Crystal record: Ga2SbI (P3m1)

Ga2SbI was built from Ga2PI (P3m1; itself made from GaSe by substitution) by replacing P by Sb.

We optimised the atoms and lattice with plane-wave rVV10 in the DFT code, keeping the symmetry.

Computing times, on virtual CPUs of a shared Intel Xeon (Granite Rapids) server
Method | k-points | One run
rVV10 | 9×9×1 | 2.7 min on 2 CPUs
r2SCAN | 9×9×1 | 1.9 min on 2 CPUs
One run is the wall time to compute the 16-atom cell from scratch, at fixed geometry with those k-points, plus any analysis of its bands, orbitals and charges, which differs between methods.

A machine-learned potential finds that this structure, once disturbed, distorts and gains at least 64 meV per atom. The density of states is a broadened average over interpolated bands, and can be 20% or more from the value at the Fermi level itself. The orbitals' densities at the program's own Fermi level add up to more than the rVV10 density of states. Two such values in three are over 10% too low, and some by half. The formation energy's elemental references include the I2 molecule. The geometry comes from the rVV10 functional, which tends to make lattice constants too large, by up to about 3%.

Property | rVV10
Formation energy (eV/atom) | −0.202
Volume per atom (Å³) | 35.62
Density of states within 0.4 eV of E_F (states/eV per atom) | 0.28

It has no band gap in rVV10, and the states at the Fermi level are mainly Sb p and Ga p.

The crystal is trigonal, P3m1 (No. 156), with a = 4.332 Å, c = 35.078 Å. Its sites are Sb 1a (0, 0, 0.6839), 1c (2/3, 1/3, 0.9248), 1c (2/3, 1/3, 0.0586), 1b (1/3, 2/3, 0.4423); Ga 1b (1/3, 2/3, 0.2014), 1a (0, 0, 0.5429), 1c (2/3, 1/3, 0.7082), 1a (0, 0, 0.0303), 1b (1/3, 2/3, 0.2978), 1c (2/3, 1/3, 0.7839), 1a (0, 0, 0.9532), 1a (0, 0, 0.4669); I 1a (0, 0, 0.3472), 1a (0, 0, 0.1521), 1b (1/3, 2/3, 0.5904), 1a (0, 0, 0.8311).